Relaxed structures: C22H18N4O6S2

A uniaxial stress strained C22H18N4O6S2 along [100]. Positive strain is tensile. The atoms and the rest of the lattice relaxed, so that the only stress is the imposed one.

C22H18N4O6S2 (P21/c), +1.5% uniaxial strain along [100], other dimensions held, relaxed in r2SCAN+D3(BJ)-ATM:
{"group": "P2_1/c", "cell": {"a": 14.256, "b": 5.092, "c": 17.095, "beta": 123.03}, "sites": [["C", "4e", 0.0532, 0.5637, 0.5262], ["C", "4e", 0.1452, 0.5263, 0.5191], ["C", "4e", 0.1468, 0.5651, 0.8461], ["C", "4e", 0.2147, 0.6527, 0.1356], ["C", "4e", 0.2163, 0.2247, 0.2735], ["C", "4e", 0.2352, 0.6837, 0.5803], ["C", "4e", 0.2982, 0.0227, 0.6996], ["C", "4e", 0.3054, 0.2119, 0.7598], ["C", "4e", 0.3327, 0.6335, 0.879], ["C", "4e", 0.4115, 0.1443, 0.3112], ["C", "4e", 0.4786, 0.2151, 0.5865], ["H", "4e", 0.075, 0.0599, 0.3031], ["H", "4e", 0.1251, 0.7306, 0.3256], ["H", "4e", 0.1453, 0.1091, 0.9704], ["H", "4e", 0.1754, 0.5457, 0.9193], ["H", "4e", 0.315, 0.6866, 0.5868], ["H", "4e", 0.3745, 0.0042, 0.6999], ["H", "4e", 0.4081, 0.0815, 0.5482], ["H", "4e", 0.4711, 0.1812, 0.1386], ["H", "4e", 0.4806, 0.146, 0.0396], ["N", "4e", 0.2355, 0.0151, 0.3326], ["N", "4e", 0.4179, 0.5619, 0.8669], ["O", "4e", 0.1275, 0.1545, 0.7357], ["O", "4e", 0.3419, 0.6834, 0.4287], ["O", "4e", 0.4924, 0.195, 0.3067], ["S", "4e", 0.0796, 0.704, 0.1093]]}
